Relaxed structures: In2PAs

In In2PAs, every P atom was replaced by N or Sb. Each began in the structure of In2PAs, and the atoms and the lattice relaxed within its symmetry.

In2NAs (R3m), relaxed in PBE (VASP):
{"group": "R3m", "cell": {"a": 3.937, "c": 39.769}, "sites": [["As", "3a", 0, 0, 0.008], ["As", "3a", 0, 0, 0.2452], ["In", "3a", 0, 0, 0.0759], ["In", "3a", 0, 0, 0.3113], ["In", "3a", 0, 0, 0.5478], ["In", "3a", 0, 0, 0.8118], ["N", "3a", 0, 0, 0.4932], ["N", "3a", 0, 0, 0.7568]]}
